TaRuN2 (P-6m2)

This crystal was modelled from TaNbN2 (P-6m2; itself made from TaN by substitution) by replacing Nb by Ru.

How was it computed?
The geometry is from PBEsol (VASP, 520 eV cutoff) under symmetry constraints. Values from the machine-learned potential PET-OMat-S and SCAN (VASP) follow a separate relaxation.

Computing times, on virtual CPUs of a shared server
Method | k-points | One run
PBEsol (VASP) | 14×14×6 | 36 s on 1 CPU
SCAN (VASP) | 14×14×6 | 3.3 min on 2 CPUs
PET-OMat-S | n/a | under 1 s on 1 CPU
One run is the wall time to compute the 4-atom cell from scratch, at fixed geometry with those k-points, plus any analysis of its bands, orbitals and charges, which differs between methods.

A machine-learned potential finds that this structure, once disturbed, distorts and gains at least 181 meV per atom. The density of states is a broadened average over interpolated bands, and can be 20% or more from the value at the Fermi level itself. The Fermi velocity is from interpolated bands, which at times puts it 10 to 20% too low.

Where are the atoms?
The crystal is hexagonal (P-6m2). Its primitive cell in extended XYZ format, in Å:
4
Lattice="1.459 2.5271 0 -2.918 0 0 0 0 5.6269" pbc="T T T"
N -1.459 0.842 4.127
N -1.459 0.842 1.5
Ru 0 0 0
Ta 0 0 2.813

What does the calculation predict?
Property | Method and value
Formation energy (eV/atom) | PBEsol gives −0.228, PET-OMat-S gives −0.150, SCAN gives −0.122
Volume per atom (Å³) | PBEsol gives 10.37, PET-OMat-S gives 10.68, SCAN gives 10.47
Density of states at E_F (states/eV per atom) | PBEsol gives 0.89, SCAN gives 0.90
Highest phonon at Γ (cm⁻¹) | PBEsol gives 593, PET-OMat-S gives 577
Mean Fermi velocity (10⁵ m/s) | PBEsol gives 2.6, SCAN gives 2.6

It has no band gap in PBEsol, and the states at the Fermi level are mainly Ru d.

What is known of its stability?
At 0 K, PBEsol finds it unstable, with imaginary vibration at the zone centre (down to 173i cm⁻¹).